Relaxed structures: Ru4Ni3

Films of Ru4Ni3 were cut with (001) or (100) faces. Each has the bulk's composition, and bare surfaces. Indices refer to the conventional cell of the ordered crystal (C2/m). On the cubic axes of the simpler crystal in which Ni and Ru aren't told apart, (001) is of the type {311} and (100) is of the type {221}. The in-plane lattice was held at the bulk's, and all atoms relaxed.

The (100) surface of Ru4Ni3 (C2/m), 8.5 Å film, relaxed in r2SCAN:
14
Lattice="7.6478 0 0 0 2.6354 0 0 0 20.9235" pbc="T T F"
Ru 6.698 1.318 6.636
Ni 4.639 0 7.153
Ru 2.588 1.318 7.82
Ni 0.462 0 8.251
Ru 5.98 1.318 8.923
Ni 3.887 0 9.557
Ru 1.721 1.318 10.137
Ru 7.194 0 10.786
Ni 5.028 1.318 11.366
Ru 2.935 0 12.001
Ni 0.805 1.318 12.672
Ru 6.327 0 13.104
Ni 4.276 1.318 13.771
Ru 2.217 0 14.288

The (100) surface of Ru4Ni3 (C2/m), 8.5 Å film, relaxed in PBEsol:
14
Lattice="7.6274 0 0 0 2.6221 0 0 0 20.9235" pbc="T T F"
Ru 6.689 1.311 6.651
Ni 4.625 0 7.164
Ru 2.572 1.311 7.816
Ni 0.453 0 8.282
Ru 5.956 1.311 8.93
Ni 3.867 0 9.557
Ru 1.716 1.311 10.14
Ru 7.175 0 10.784
Ni 5.024 1.311 11.366
Ru 2.935 0 11.993
Ni 0.811 1.311 12.642
Ru 6.319 0 13.107
Ni 4.266 1.311 13.759
Ru 2.202 0 14.273
